Tetragonal AgCoFeF6 from first principles

The starting structure is that of LiCuCoF6 (P42nm), with Cu replaced by Fe, and Li replaced by Ag.

Method
VASP relaxed the atoms and the lattice in PBE+U, with PBE PAW potentials (F, Fe_pv, Co, Ag), a 520 eV cutoff, Gaussian smearing of 0.05 eV, U = 5.3 eV on Fe d, U = 3.32 eV on Co d and 5×5×3 k-points along the computed cell's own vectors. r2SCAN was run once at that geometry, with no U, from the same starting spins. The spins are collinear and spin–orbit coupling is left out, so no moment has an orbital part. An atom's moment is the part within a sphere round it, so the atoms' moments needn't add up to the cell's. In a test, such moments on V to Ni lay typically 0.2 to 0.4 μB from measured ordered moments. In a test, a search of spin orders like the one below ended with antiparallel spins for three in four known antiferromagnets, and with parallel ones for seven in eight ferromagnets.

Computing times, on virtual CPUs of a shared Intel Xeon server
Method | k-points | Work | Runs | Total CPU time
PBE+U (VASP) | 5×5×3 | 1 cell of 18 atoms, relaxed | 12 | 4.4 h
r2SCAN (VASP) | 5×5×3 | 1 cell of 18 atoms, fixed geometry | 1 | 4.2 h
A total includes any relaxation, mostly from another method's geometry, and further runs for band edges, spin states, other properties or references, whose cells and meshes can differ.

The PBE+U formation energy is against the pure elements, each relaxed by the same method but with no U on Fe or Co. It includes the fitted corrections of Wang et al. (2021) that the Materials Project uses: −0.462 eV for each F, −2.256 eV for each Fe and −1.638 eV for each Co. In a test on known compounds, such values lay typically 0.05 eV per atom from measured enthalpies, and over 0.18 in one case of ten. It doesn't show whether the crystal is stable against other compounds.

Structure
The crystal is tetragonal, P42nm (No. 102), with a = 5.041 Å, c = 9.692 Å. These and the sites are of the conventional cell, and the computed one has 18 atoms.

Element | Site | Position | Spin moment in PBE+U (μB) | Spin moment in r2SCAN (μB)
F | 4c | 0.1705, 0.8295, 0.1602 | 0.05 | 0.06
F | 4c | 0.2271, 0.7729, 0.4739 | 0.06 | 0.07
F | 4c | 0.2849, 0.2849, 0.3674 | 0.05 | 0.06
Fe | 2a | 0, 0, 0.9965 | 4.39 | 4.24
Co | 2a | 0, 0, 0.3359 | −2.77 | −2.72
Ag | 2a | 0, 0, 0.6646 | 0.03 | 0.04

Results
Property | Method and value
Net spin moment of the 18-atom cell | PBE+U gives 4.00 μB, r2SCAN gives 4.00 μB
Formation energy | PBE+U gives −2.216 eV/atom
Volume | PBE+U gives 13.68 Å³ per atom

In PBE+U the state given has antiparallel spins that don't cancel, and a gap at the computed k-points. Its spins started with sizes of 5 μB on Fe and 4 μB on Co. The crystal was first relaxed from a start with parallel spins, and two other patterns of signs were then tried at that geometry. The lower lay 43 meV per atom of Co or Fe below the first state, so it was relaxed in its turn and is the one given. The first had parallel spins, with a net moment of 16.00 μB for this cell. An order that wasn't tried may lie lower. The relaxation kept the symmetry of the atoms and their starting spins. Any distortions of under 0.02 Å were then averaged out.